Relaxed structures: Cs2SnCl6

In Cs2SnCl6, a fraction x of the Cs atoms was replaced by K. Every composition used one cell of 9 atoms with 2 of these sites, and the atoms and the lattice relaxed.

CsKSnCl6 (F-43m), relaxed in PBEsol (VASP):
{"group": "F-43m", "cell": {"a": 10.16}, "sites": [["Cl", "24f", 0, 0, 0.2408], ["Cs", "4c", 0.25, 0.25, 0.25], ["K", "4d", 0.25, 0.25, 0.75], ["Sn", "4a", 0, 0, 0]]}
